Na5MnO4 (Pmn21)

The starting structure is Materials Project mp-28262.

Method
VASP relaxed the atoms and the lattice in PBE+U, with PBE PAW potentials (O, Na_pv, Mn_pv), a 520 eV cutoff, Gaussian smearing of 0.05 eV, U = 3.9 eV on Mn d and 3×4×4 k-points along the computed cell's own vectors. r2SCAN was run once at that geometry, with no U, from the same starting spins. The spins are collinear and spin–orbit coupling is left out, so no moment has an orbital part. An atom's moment is the part within a sphere round it, so the atoms' moments needn't add up to the cell's. In a test, such moments on V to Ni lay typically 0.2 to 0.4 μB from measured ordered moments. In a test, a search of spin orders like the one below ended with antiparallel spins for three in four known antiferromagnets, and with parallel ones for seven in eight ferromagnets.

Computing times, on virtual CPUs of a shared Intel Xeon server
Method | k-points | Work | Runs | Total CPU time
PBE+U (VASP) | 3×4×4 | 1 cell of 20 atoms, relaxed | 5 | 63 min
r2SCAN (VASP) | 3×4×4 | 1 cell of 20 atoms, fixed geometry | 1 | 39 min
A total includes any relaxation, mostly from another method's geometry, and further runs for band edges, spin states, other properties or references, whose cells and meshes can differ.

The PBE+U formation energy is against the pure elements, each relaxed by the same method but with no U on Mn. It includes the fitted corrections of Wang et al. (2021) that the Materials Project uses: −0.687 eV for each O and −1.668 eV for each Mn. In a test on known compounds, such values lay typically 0.05 eV per atom from measured enthalpies, and over 0.18 in one case of ten. It doesn't show whether the crystal is stable against other compounds.

Structure
The crystal is orthorhombic, Pmn21 (No. 31), with a = 7.884 Å, b = 6.064 Å, c = 5.879 Å. These and the sites are of the conventional cell, and the computed one has 20 atoms.

Element | Site | Position | Spin moment in PBE+U (μB) | Spin moment in r2SCAN (μB)
O | 2a | 0, 0.1282, 0.1139 | 0.01 | 0.04
O | 2a | 0, 0.7155, 0.6886 | 0.01 | 0.05
O | 4b | 0.2245, 0.7428, 0.0947 | 0.01 | 0.04
Na | 2a | 0, 0.3229, 0.7382 | 0.00 | 0.00
Na | 4b | 0.1989, 0.3936, 0.2476 | 0.00 | 0.00
Na | 4b | 0.3214, 0.0718, 0.9364 | 0.00 | 0.00
Mn | 2a | 0, 0.8282, 0.9946 | 3.76 | 3.57

Results
Property | Method and value
Net spin moment of the 20-atom cell | PBE+U gives 8.00 μB, r2SCAN gives 8.00 μB
Formation energy | PBE+U gives −1.682 eV/atom
Volume | PBE+U gives 14.05 Å³ per atom

In PBE+U the state given has parallel spins, and a gap at the computed k-points. Its spins started with sizes of 5 μB on Mn. The crystal was first relaxed from a start with parallel spins, and one other pattern of signs was then tried at that geometry. The first state is the one given. The other had antiparallel spins that cancel, and lay 1 meV per atom of Mn above it. So small a difference leaves the true order open. The relaxation kept the symmetry of the atoms and their starting spins. Any distortions of under 0.02 Å were then averaged out.